Trigonal CrSbF6 from first principles

CrSbF6 was derived from MoBiF6 (R-3) by replacing Bi by Sb, then replacing Mo by Cr.

Structure relaxed by r2SCAN in our DFT code. Relaxed separately: the hybrid HSE06 (our DFT code) and PBEsol (our DFT code).

Computing times, on virtual CPUs of a shared AMD EPYC server
Method | k-points | One run
r2SCAN (our DFT code) | 8×8×8 | 84 s on 1 CPU
PBEsol (our DFT code) | 8×8×8 | 52 s on 1 CPU
r2SCAN+rVV10 (our DFT code) | 8×8×8 | 61 s on 1 CPU
TM (VASP) | 8×8×8 | not given
HSE06 (our DFT code) | 4×4×4 | 48 s on 2 CPUs
PBEsol0 (our DFT code) | 3×3×3 | 43 s on 1 CPU
PBEsol+DMFT (w2dynamics) | 8×8×8 | not given
One run is the wall time to compute the 8-atom cell from scratch, at fixed geometry with those k-points, plus any analysis of its bands, orbitals and charges, which differs between methods. Semilocal runs correct the energies, forces and stresses of HSE06 (our DFT code) and PBEsol0 (our DFT code) for a coarse k-mesh, and a single run's time leaves them out. DMFT's k-points and times are for primitive cells, which can have fewer atoms, and one run covers its bands and all the iterations of its loop.

Spin-orbit coupling is left out of the properties listed below, though the crystal holds Sb. Bulk CrSbF6 was computed with parallel spins. At its relaxed geometry under PBEsol, the lower of two antiparallel starts ends within 15 meV per magnetic atom, so the true order is left open.

Property | r2SCAN | HSE06 | PBEsol
Band gap (eV) | 2.72 | 4.35 | 1.58
Formation energy (eV/atom) | −2.704 | −2.644 | −2.415
Spin moment per atom (μB) | 0.38 | 0.38 | 0.38
Volume per atom (Å³) | 14.41 | 16.39 | 15.11
Bulk modulus (GPa) | n/a | n/a | 13

In r2SCAN the valence edge is mainly Cr d and F p; the conduction edge is mainly Cr d. In VASP, PBEsol gives a volume per atom of 14.74 Å³ (while in our DFT code it gives 15.11 Å³). Local-orbital PBEsol+U in the program SIESTA disagrees on the volume per atom, giving 13.18 Å³. The machine-learned potential MACE-MPA-0 has no result, as it relaxes the parent to another structure. Dynamical mean-field theory (PBEsol+DMFT in w2dynamics; U = 5.7 eV and J = 0.7 eV on Cr d; a static U of 12 eV on F p and 2 eV on Sb p) describes the paramagnet at 600 K. Such results depend on U and J. The paramagnet is an insulator, but the Monte Carlo doesn't settle the size of its gap. It has unscreened d moments of up to 2.9 μB.

At 0 K, r2SCAN finds no imaginary vibration at the zone centre.

data_CrSbF6
_symmetry_space_group_name_H-M 'R-3'
_symmetry_Int_Tables_number 148
_cell_length_a 5.268
_cell_length_b 5.268
_cell_length_c 14.388
_cell_angle_alpha 90
_cell_angle_beta 90
_cell_angle_gamma 120
loop_
_atom_site_label
_atom_site_fract_x
_atom_site_fract_y
_atom_site_fract_z
F1 0.0282 0.3825 0.2442
Cr1 0 0 0.5
Sb1 0 0 0